Relaxed structures: Ir7Rh3

In Ir7Rh3, one Rh atom in 9 (next to 12 Ir) was replaced by Fe or Pt. All runs used one cell of 30 atoms, in which the atoms and the lattice relaxed.

Ir7Rh3 (P-1), relaxed in r2SCAN:
{"group": "P-1", "cell": {"a": 3.83, "b": 5.416, "c": 7.166, "alpha": 100.86, "beta": 105.5, "gamma": 90.01}, "sites": [["Ir", "1c", 0, 0.5, 0], ["Ir", "2i", 0.2003, 0.0999, 0.4007], ["Ir", "2i", 0.399, 0.1993, 0.798], ["Ir", "2i", 0.4006, 0.7008, 0.8011], ["Rh", "1a", 0, 0, 0], ["Rh", "2i", 0.1989, 0.5995, 0.3976]]}

Ir7Rh3 (P-1), relaxed in PBEsol:
{"group": "P-1", "cell": {"a": 3.814, "b": 5.395, "c": 7.136, "alpha": 100.86, "beta": 105.5, "gamma": 90.01}, "sites": [["Ir", "1c", 0, 0.5, 0], ["Ir", "2i", 0.2002, 0.0999, 0.4006], ["Ir", "2i", 0.3991, 0.1994, 0.7982], ["Ir", "2i", 0.4005, 0.7007, 0.8009], ["Rh", "1a", 0, 0, 0], ["Rh", "2i", 0.199, 0.5996, 0.3979]]}

Ir7Rh3 (P-1), relaxed in HSE06:
{"group": "P-1", "cell": {"a": 3.809, "b": 5.386, "c": 7.127, "alpha": 79.13, "beta": 74.5, "gamma": 89.99}, "sites": [["Ir", "1c", 0, 0.5, 0], ["Ir", "2i", 0.2006, 0.1, 0.599], ["Ir", "2i", 0.3987, 0.199, 0.2024], ["Ir", "2i", 0.4007, 0.7009, 0.1987], ["Rh", "1a", 0, 0, 0], ["Rh", "2i", 0.1982, 0.5994, 0.6032]]}

Ir7Rh3 (P-1), relaxed in HSEsol:
{"group": "P-1", "cell": {"a": 3.785, "b": 5.353, "c": 7.082, "alpha": 79.13, "beta": 74.5, "gamma": 89.99}, "sites": [["Ir", "1c", 0, 0.5, 0], ["Ir", "2i", 0.2006, 0.1001, 0.599], ["Ir", "2i", 0.3987, 0.199, 0.2023], ["Ir", "2i", 0.4006, 0.7009, 0.1989], ["Rh", "1a", 0, 0, 0], ["Rh", "2i", 0.1983, 0.5994, 0.603]]}

Fe substituting for Rh (next to 12 Ir) in Ir7Rh3 (P-1), 1 in 9, spin-polarized, relaxed in r2SCAN:
{"group": "P-1", "cell": {"a": 6.628, "b": 7.161, "c": 9.372, "alpha": 83.73, "beta": 90.0, "gamma": 72.04}, "sites": [["Fe", "1a", 0, 0, 0], ["Ir", "1b", 0, 0, 0.5], ["Ir", "2i", 0.0656, 0.802, 0.7686], ["Ir", "2i", 0.0668, 0.7986, 0.2652], ["Ir", "2i", 0.1326, 0.6016, 0.0333], ["Ir", "2i", 0.1995, 0.4017, 0.2993], ["Ir", "2i", 0.2652, 0.2001, 0.0663], ["Ir", "2i", 0.2676, 0.1981, 0.5669], ["Ir", "2i", 0.3315, 0.0002, 0.8342], ["Ir", "2i", 0.3969, 0.8035, 0.0992], ["Ir", "2i", 0.4012, 0.7974, 0.6008], ["Ir", "2i", 0.4667, 0.5998, 0.3663], ["Rh", "2i", 0.1329, 0.6013, 0.5334], ["Rh", "2i", 0.1997, 0.3984, 0.8005], ["Rh", "2i", 0.3318, 0.0001, 0.334], ["Rh", "2i", 0.4651, 0.6014, 0.8667]]}

Fe substituting for Rh (next to 12 Ir) in Ir7Rh3 (P-1), 1 in 9, spin-polarized, relaxed in PBEsol:
{"group": "P-1", "cell": {"a": 6.595, "b": 7.125, "c": 9.324, "alpha": 96.26, "beta": 90.01, "gamma": 107.96}, "sites": [["Fe", "1a", 0, 0, 0], ["Ir", "1b", 0, 0, 0.5], ["Ir", "2i", 0.0657, 0.1976, 0.7692], ["Ir", "2i", 0.0664, 0.2002, 0.2643], ["Ir", "2i", 0.1321, 0.3972, 0.0332], ["Ir", "2i", 0.1992, 0.5987, 0.2994], ["Ir", "2i", 0.2642, 0.8001, 0.066], ["Ir", "2i", 0.2673, 0.8013, 0.5669], ["Ir", "2i", 0.3307, 0.9999, 0.8349], ["Ir", "2i", 0.3955, 0.1963, 0.0989], ["Ir", "2i", 0.4009, 0.2021, 0.6006], ["Ir", "2i", 0.4665, 0.4002, 0.3663], ["Rh", "2i", 0.1326, 0.398, 0.5332], ["Rh", "2i", 0.2008, 0.6017, 0.8006], ["Rh", "2i", 0.3329, 0.9998, 0.3335], ["Rh", "2i", 0.4665, 0.3985, 0.8668]]}

Pt substituting for Rh (next to 12 Ir) in Ir7Rh3 (P-1), 1 in 9, relaxed in r2SCAN:
{"group": "P-1", "cell": {"a": 6.643, "b": 7.175, "c": 9.391, "alpha": 83.73, "beta": 90.0, "gamma": 72.04}, "sites": [["Ir", "1b", 0, 0, 0.5], ["Ir", "2i", 0.0663, 0.7998, 0.7651], ["Ir", "2i", 0.0681, 0.7968, 0.2686], ["Ir", "2i", 0.1344, 0.5968, 0.0339], ["Ir", "2i", 0.1999, 0.4009, 0.3003], ["Ir", "2i", 0.2674, 0.2033, 0.0671], ["Ir", "2i", 0.2674, 0.1989, 0.5664], ["Ir", "2i", 0.335, 0.0001, 0.832], ["Ir", "2i", 0.4006, 0.7983, 0.5997], ["Ir", "2i", 0.4016, 0.7998, 0.1008], ["Ir", "2i", 0.4669, 0.599, 0.3672], ["Pt", "1a", 0, 0, 0], ["Rh", "2i", 0.1325, 0.6027, 0.533], ["Rh", "2i", 0.2013, 0.3974, 0.8], ["Rh", "2i", 0.334, 0, 0.3333], ["Rh", "2i", 0.466, 0.603, 0.8662]]}

Pt substituting for Rh (next to 12 Ir) in Ir7Rh3 (P-1), 1 in 9, relaxed in PBEsol:
{"group": "P-1", "cell": {"a": 6.616, "b": 7.146, "c": 9.353, "alpha": 96.27, "beta": 90.01, "gamma": 107.96}, "sites": [["Ir", "1b", 0, 0, 0.5], ["Ir", "2i", 0.0664, 0.2004, 0.7651], ["Ir", "2i", 0.0679, 0.2029, 0.2685], ["Ir", "2i", 0.1344, 0.4031, 0.0338], ["Ir", "2i", 0.2, 0.5993, 0.3003], ["Ir", "2i", 0.2673, 0.8009, 0.5664], ["Ir", "2i", 0.2674, 0.797, 0.0671], ["Ir", "2i", 0.335, 0.9999, 0.8321], ["Ir", "2i", 0.4005, 0.2015, 0.5998], ["Ir", "2i", 0.4017, 0.2004, 0.1008], ["Ir", "2i", 0.4669, 0.4009, 0.3671], ["Pt", "1a", 0, 0, 0], ["Rh", "2i", 0.1327, 0.3977, 0.533], ["Rh", "2i", 0.201, 0.6023, 0.8], ["Rh", "2i", 0.3338, 0, 0.3333], ["Rh", "2i", 0.466, 0.3974, 0.8663]]}

Pt substituting for Rh (next to 12 Ir) in Ir7Rh3 (P-1), 1 in 9, relaxed in HSE06:
{"group": "P-1", "cell": {"a": 6.607, "b": 7.137, "c": 9.34, "alpha": 83.74, "beta": 90.0, "gamma": 72.03}, "sites": [["Ir", "1b", 0, 0, 0.5], ["Ir", "2i", 0.0662, 0.7999, 0.7651], ["Ir", "2i", 0.0685, 0.7964, 0.2689], ["Ir", "2i", 0.1345, 0.5965, 0.0339], ["Ir", "2i", 0.1996, 0.4013, 0.3003], ["Ir", "2i", 0.2672, 0.204, 0.0672], ["Ir", "2i", 0.2675, 0.1988, 0.5665], ["Ir", "2i", 0.335, 0.0002, 0.8319], ["Ir", "2i", 0.4009, 0.7981, 0.5997], ["Ir", "2i", 0.4017, 0.7998, 0.1009], ["Ir", "2i", 0.467, 0.5986, 0.3672], ["Pt", "1a", 0, 0, 0], ["Rh", "2i", 0.1322, 0.6039, 0.5327], ["Rh", "2i", 0.2021, 0.3967, 0.8001], ["Rh", "2i", 0.3343, 0.0001, 0.3333], ["Rh", "2i", 0.4661, 0.604, 0.8661]]}

Pt substituting for Rh (next to 12 Ir) in Ir7Rh3 (P-1), 1 in 9, relaxed in HSEsol:
{"group": "P-1", "cell": {"a": 6.566, "b": 7.092, "c": 9.281, "alpha": 96.26, "beta": 90.0, "gamma": 107.96}, "sites": [["Ir", "1b", 0, 0, 0.5], ["Ir", "2i", 0.0663, 0.2002, 0.7652], ["Ir", "2i", 0.0684, 0.2035, 0.2688], ["Ir", "2i", 0.1346, 0.4034, 0.0338], ["Ir", "2i", 0.1996, 0.5988, 0.3003], ["Ir", "2i", 0.2673, 0.7962, 0.0672], ["Ir", "2i", 0.2674, 0.801, 0.5665], ["Ir", "2i", 0.335, 0.9998, 0.832], ["Ir", "2i", 0.4008, 0.2018, 0.5997], ["Ir", "2i", 0.4017, 0.2004, 0.1009], ["Ir", "2i", 0.4671, 0.4013, 0.3672], ["Pt", "1a", 0, 0, 0], ["Rh", "2i", 0.1323, 0.3964, 0.5328], ["Rh", "2i", 0.2018, 0.6031, 0.8001], ["Rh", "2i", 0.3343, 0.9999, 0.3333], ["Rh", "2i", 0.4661, 0.3963, 0.8662]]}
